Relaxed structures: Rb2RhF6

In Rb2RhF6, one Rb atom in 6 was replaced by K, Sr or Ba. All runs used one cell of 27 atoms, in which the atoms and the lattice relaxed.

Rb2RhF6 (P-3m1), spin-polarized, relaxed in r2SCAN+D3(BJ):
{"group": "P-3m1", "cell": {"a": 5.881, "c": 4.734}, "sites": [["F", "6i", 0.157, 0.3141, 0.7754], ["Rb", "2d", "1/3", "2/3", 0.2886], ["Rh", "1a", 0, 0, 0]]}

Rb2RhF6 (P-3m1), spin-polarized, relaxed in HSE06:
{"group": "P-3m1", "cell": {"a": 5.988, "c": 4.917}, "sites": [["F", "6i", 0.1528, 0.3057, 0.7838], ["Rb", "2d", "1/3", "2/3", 0.2911], ["Rh", "1a", 0, 0, 0]]}

K substituting for Rb in Rb2RhF6 (P-3m1), 1 in 6, spin-polarized, relaxed in r2SCAN:
{"group": "R3", "cell": {"a": 10.188, "c": 14.28}, "sites": [["F", "9b", 0.0007, 0.8268, 0.5923], ["F", "9b", 0.0009, 0.5133, 0.7416], ["F", "9b", 0.0015, 0.8231, 0.2592], ["F", "9b", 0.0044, 0.5096, 0.4078], ["F", "9b", 0.1575, 0.6687, 0.5919], ["F", "9b", 0.1601, 0.8212, 0.408], ["K", "3a", 0, 0, 0.7613], ["Rb", "3a", 0, 0, 0.0964], ["Rb", "3a", 0, 0, 0.4289], ["Rb", "9b", 0.0012, "1/3", 0.9035], ["Rh", "9b", 0.001, 0.67, 0.6667]]}

K substituting for Rb in Rb2RhF6 (P-3m1), 1 in 6, spin-polarized, relaxed in PBEsol:
{"group": "R3", "cell": {"a": 10.16, "c": 14.405}, "sites": [["F", "9b", 0.0004, 0.5125, 0.0742], ["F", "9b", 0.0004, 0.827, 0.9266], ["F", "9b", 0.0019, 0.8235, 0.5935], ["F", "9b", 0.0044, 0.5099, 0.7407], ["F", "9b", 0.1575, 0.6687, 0.9265], ["F", "9b", 0.1606, 0.8222, 0.7407], ["K", "3a", 0, 0, 0.09], ["Rb", "3a", 0, 0, 0.4288], ["Rb", "3a", 0, 0, 0.7621], ["Rb", "9b", 0.0007, 0.3353, 0.9038], ["Rh", "9b", 0.0005, 0.6696, 0.0003]]}

K substituting for Rb in Rb2RhF6 (P-3m1), 1 in 6, spin-polarized, relaxed in r2SCAN+D3(BJ):
{"group": "R3", "cell": {"a": 10.131, "c": 14.14}, "sites": [["F", "9b", 0.0009, 0.8276, 0.9251], ["F", "9b", 0.0009, 0.5125, 0.0754], ["F", "9b", 0.0013, 0.8237, 0.5919], ["F", "9b", 0.0044, 0.5087, 0.7418], ["F", "9b", 0.1585, 0.6687, 0.9246], ["F", "9b", 0.1608, 0.8219, 0.7419], ["K", "3a", 0, 0, 0.0959], ["Rb", "3a", 0, 0, 0.4294], ["Rb", "3a", 0, 0, 0.7618], ["Rb", "9b", 0.0011, 0.3335, 0.237], ["Rh", "9b", 0.0011, 0.67, 0.9999]]}

K substituting for Rb in Rb2RhF6 (P-3m1), 1 in 6, spin-polarized, relaxed in HSE06:
{"group": "R3", "cell": {"a": 10.317, "c": 14.71}, "sites": [["F", "9b", 0.0002, 0.8236, 0.9282], ["F", "9b", 0.001, 0.5172, 0.0732], ["F", "9b", 0.0024, 0.8207, 0.5956], ["F", "9b", 0.0046, 0.5122, 0.739], ["F", "9b", 0.153, 0.669, 0.9282], ["F", "9b", 0.1567, 0.8175, 0.7396], ["K", "3a", 0, 0, 0.0864], ["Rb", "3a", 0, 0, 0.4316], ["Rb", "3a", 0, 0, 0.7629], ["Rb", "9b", 0.0009, 0.3364, 0.9019], ["Rh", "9b", 0.0007, 0.6702, 0.0005]]}

Sr substituting for Rb in Rb2RhF6 (P-3m1), 1 in 6, spin-polarized, relaxed in r2SCAN:
{"group": "R3", "cell": {"a": 10.095, "c": 14.106}, "sites": [["F", "9b", 0.0028, 0.5143, 0.7419], ["F", "9b", 0.0029, 0.8212, 0.2591], ["F", "9b", 0.0048, 0.8434, 0.5962], ["F", "9b", 0.0173, 0.5095, 0.4098], ["F", "9b", 0.1631, 0.6726, 0.59], ["F", "9b", 0.1708, 0.815, 0.4099], ["Rb", "3a", 0, 0, 0.0952], ["Rb", "3a", 0, 0, 0.4259], ["Rb", "9b", 0.0055, 0.3383, 0.9047], ["Rh", "9b", 0.0045, 0.676, 0.6666], ["Sr", "3a", 0, 0, 0.744]]}

Sr substituting for Rb in Rb2RhF6 (P-3m1), 1 in 6, spin-polarized, relaxed in PBEsol:
{"group": "R3", "cell": {"a": 10.066, "c": 14.383}, "sites": [["F", "9b", 0.0015, 0.5176, 0.7426], ["F", "9b", 0.0035, 0.8418, 0.5954], ["F", "9b", 0.0044, 0.8232, 0.2615], ["F", "9b", 0.0226, 0.5111, 0.4086], ["F", "9b", 0.1616, 0.6729, 0.5942], ["F", "9b", 0.176, 0.8167, 0.4084], ["Rb", "3a", 0, 0, 0.0943], ["Rb", "3a", 0, 0, 0.4243], ["Rb", "9b", 0.0083, 0.3358, 0.9044], ["Rh", "9b", 0.0028, 0.6771, 0.6676], ["Sr", "3a", 0, 0, 0.7336]]}

Sr substituting for Rb in Rb2RhF6 (P-3m1), 1 in 6, spin-polarized, relaxed in r2SCAN+D3(BJ):
{"group": "R3", "cell": {"a": 10.026, "c": 13.912}, "sites": [["F", "9b", 0.0024, 0.8205, 0.59], ["F", "9b", 0.0033, 0.5171, 0.0761], ["F", "9b", 0.0069, 0.8402, 0.9252], ["F", "9b", 0.0148, 0.5068, 0.7431], ["F", "9b", 0.1681, 0.6698, 0.9206], ["F", "9b", 0.1749, 0.8149, 0.7428], ["Rb", "3a", 0, 0, 0.428], ["Rb", "3a", 0, 0, 0.7581], ["Rb", "9b", 0.0026, 0.3298, 0.5727], ["Rh", "9b", 0.0045, 0.6607, 0.6654], ["Sr", "3a", 0, 0, 0.1058]]}

Ba substituting for Rb in Rb2RhF6 (P-3m1), 1 in 6, spin-polarized, relaxed in r2SCAN:
{"group": "R3", "cell": {"a": 10.163, "c": 14.145}, "sites": [["Ba", "3a", 0, 0, 0.1005], ["F", "9b", 0.0023, 0.5147, 0.0743], ["F", "9b", 0.0024, 0.8209, 0.5908], ["F", "9b", 0.0043, 0.8355, 0.9277], ["F", "9b", 0.0085, 0.5082, 0.742], ["F", "9b", 0.1647, 0.6697, 0.9225], ["F", "9b", 0.1683, 0.8203, 0.742], ["Rb", "3a", 0, 0, 0.4275], ["Rb", "3a", 0, 0, 0.7598], ["Rb", "9b", 0.0023, 0.3298, 0.5722], ["Rh", "9b", 0.0026, 0.6632, 0.6658]]}

Ba substituting for Rb in Rb2RhF6 (P-3m1), 1 in 6, spin-polarized, relaxed in PBEsol:
{"group": "R3", "cell": {"a": 10.121, "c": 14.201}, "sites": [["Ba", "3a", 0, 0, 0.7613], ["F", "9b", 0.0013, 0.8206, 0.2586], ["F", "9b", 0.0043, 0.5143, 0.7399], ["F", "9b", 0.0045, 0.8381, 0.5954], ["F", "9b", 0.0113, 0.5066, 0.4086], ["F", "9b", 0.165, 0.673, 0.5894], ["F", "9b", 0.1654, 0.8173, 0.4088], ["Rb", "3a", 0, 0, 0.095], ["Rb", "3a", 0, 0, 0.4253], ["Rb", "9b", 0.0028, 0.3281, 0.2394], ["Rh", "9b", 0.0025, 0.6615, 0.3327]]}

Ba substituting for Rb in Rb2RhF6 (P-3m1), 1 in 6, spin-polarized, relaxed in r2SCAN+D3(BJ):
{"group": "R3", "cell": {"a": 10.117, "c": 14.024}, "sites": [["Ba", "3a", 0, 0, 0.7663], ["F", "9b", 0.0016, 0.8214, 0.2567], ["F", "9b", 0.0023, 0.5136, 0.7417], ["F", "9b", 0.0039, 0.8355, 0.5938], ["F", "9b", 0.0084, 0.5079, 0.4094], ["F", "9b", 0.1652, 0.6696, 0.5887], ["F", "9b", 0.1679, 0.8214, 0.4092], ["Rb", "3a", 0, 0, 0.0946], ["Rb", "3a", 0, 0, 0.4261], ["Rb", "9b", 0.0025, 0.3301, 0.239], ["Rh", "9b", 0.0022, 0.6634, 0.3325]]}
